Relaxed structures: SnSiO4

Films of SnSiO4 with (010) faces were cut to different thicknesses. Each has the bulk's composition, and bare surfaces. Indices refer to the conventional cell of the ordered crystal (Cmmm). On the tetragonal axes of the simpler crystal in which Si and Sn aren't told apart, (010) is of the type {110}. The in-plane lattice was held at the bulk's, and all atoms relaxed.

The (010) surface of SnSiO4 (Cmmm), 6.4 Å film, relaxed in LDA (VASP):
12
Lattice="6.2302 0 0 0 2.9408 0 0 0 18.4492" pbc="T T F"
O 3.115 1.47 6.342
Si 3.115 0 7.243
O 1.303 0 7.393
O 4.927 0 7.393
Sn 0 1.47 7.86
O 3.115 1.47 8.621
O 0 1.47 9.828
Sn 3.115 1.47 10.589
O 1.812 0 11.056
O 4.418 0 11.056
Si 0 0 11.206
O 0 1.47 12.107

The (010) surface of SnSiO4 (Cmmm), 9.6 Å film, relaxed in LDA (VASP):
18
Lattice="6.2302 0 0 0 2.9408 0 0 0 21.6382" pbc="T T F"
O 3.115 1.47 6.469
O 1.299 0 7.399
Si 3.115 0 7.404
O 4.931 0 7.399
Sn 0 1.47 7.719
O 3.115 1.47 8.75
O 0 1.47 9.697
Si 0 0 10.819
O 1.715 0 10.819
O 4.515 0 10.819
Sn 3.115 1.47 10.819
O 0 1.47 11.941
O 3.115 1.47 12.888
Sn 0 1.47 13.919
O 1.299 0 14.24
Si 3.115 0 14.234
O 4.931 0 14.24
O 3.115 1.47 15.169

The (010) surface of SnSiO4 (Cmmm), 12.8 Å film, relaxed in LDA (VASP):
24
Lattice="6.2302 0 0 0 2.9408 0 0 0 24.8273" pbc="T T F"
O 3.115 1.47 6.4
Si 3.115 0 7.326
O 1.298 0 7.396
O 4.932 0 7.396
Sn 0 1.47 7.781
O 3.115 1.47 8.675
O 0 1.47 9.758
Sn 3.115 1.47 10.697
O 1.737 0 10.841
O 4.493 0 10.841
Si 0 0 10.942
O 0 1.47 12.023
O 3.115 1.47 12.805
Si 3.115 0 13.885
O 1.378 0 13.986
O 4.852 0 13.986
Sn 0 1.47 14.13
O 3.115 1.47 15.069
O 0 1.47 16.152
Sn 3.115 1.47 17.046
O 1.817 0 17.431
O 4.413 0 17.431
Si 0 0 17.502
O 0 1.47 18.427
